Relaxed structures: GeF2

Biaxial strain was applied to GeF2 in the (100) plane. Positive strain is tensile. The atoms and the rest of the lattice relaxed, so that the only stress is the imposed one.

GeF2 (P212121), relaxed in LDA (CP2K):
{"group": "P2_12_12_1", "cell": {"a": 4.384, "b": 5.032, "c": 7.681}, "sites": [["F", "4a", 0.041, 0.602, 0.5376], ["F", "4a", 0.0794, 0.2203, 0.2956], ["Ge", "4a", 0.2385, 0.9936, 0.6223]]}

GeF2 (P212121), -1.5% biaxial strain in the (100) plane, relaxed in rev-vdW-DF2 (Quantum ESPRESSO):
{"group": "P2_12_12_1", "cell": {"a": 4.713, "b": 5.127, "c": 7.828}, "sites": [["F", "4a", 0.0296, 0.614, 0.5391], ["F", "4a", 0.0869, 0.2303, 0.2953], ["Ge", "4a", 0.2474, 0.0078, 0.1231]]}

GeF2 (P212121), -1.5% biaxial strain in the (100) plane, relaxed in LDA (CP2K):
{"group": "P2_12_12_1", "cell": {"a": 4.498, "b": 4.953, "c": 7.57}, "sites": [["F", "4a", 0.0312, 0.6095, 0.5395], ["F", "4a", 0.0872, 0.2217, 0.2986], ["Ge", "4a", 0.2396, 0.9987, 0.6225]]}

GeF2 (P212121), -3% biaxial strain in the (100) plane, relaxed in rev-vdW-DF2 (Quantum ESPRESSO):
{"group": "P2_12_12_1", "cell": {"a": 4.838, "b": 5.049, "c": 7.709}, "sites": [["F", "4a", 0.0157, 0.6247, 0.5429], ["F", "4a", 0.0973, 0.2369, 0.2966], ["Ge", "4a", 0.247, 0.0037, 0.1236]]}

GeF2 (P212121), -3% biaxial strain in the (100) plane, relaxed in LDA (CP2K):
{"group": "P2_12_12_1", "cell": {"a": 4.65, "b": 4.877, "c": 7.454}, "sites": [["F", "4a", 0.0173, 0.6211, 0.5435], ["F", "4a", 0.1, 0.2311, 0.2992], ["Ge", "4a", 0.2423, 0.0024, 0.623]]}

GeF2 (P212121), -4.5% biaxial strain in the (100) plane, relaxed in rev-vdW-DF2 (Quantum ESPRESSO):
{"group": "P2_12_12_1", "cell": {"a": 4.971, "b": 4.987, "c": 7.589}, "sites": [["F", "4a", 0.0011, 0.8608, 0.5467], ["F", "4a", 0.109, 0.7508, 0.2027], ["Ge", "4a", 0.247, 0.9965, 0.3743]]}

GeF2 (P212121), -4.5% biaxial strain in the (100) plane, relaxed in LDA (CP2K):
{"group": "P2_12_12_1", "cell": {"a": 4.802, "b": 4.834, "c": 7.339}, "sites": [["F", "4a", 0.0008, 0.8644, 0.5482], ["F", "4a", 0.1111, 0.755, 0.2012], ["Ge", "4a", 0.2455, 0.9965, 0.8753]]}

GeF2 (P212121), -4.5% biaxial strain in the (100) plane, other dimensions held, relaxed in rev-vdW-DF2 (Quantum ESPRESSO):
{"group": "P2_12_12_1", "cell": {"a": 4.578, "b": 4.971, "c": 7.589}, "sites": [["F", "4a", 0.0292, 0.6089, 0.5434], ["F", "4a", 0.0847, 0.2206, 0.3003], ["Ge", "4a", 0.2365, 0.0024, 0.6222]]}

GeF2 (P212121), -4.5% biaxial strain in the (100) plane, other dimensions held, relaxed in LDA (CP2K):
{"group": "P2_12_12_1", "cell": {"a": 4.389, "b": 4.802, "c": 7.339}, "sites": [["F", "4a", 0.0312, 0.6028, 0.5438], ["F", "4a", 0.0824, 0.2127, 0.3018], ["Ge", "4a", 0.223, 0.0086, 0.6215]]}
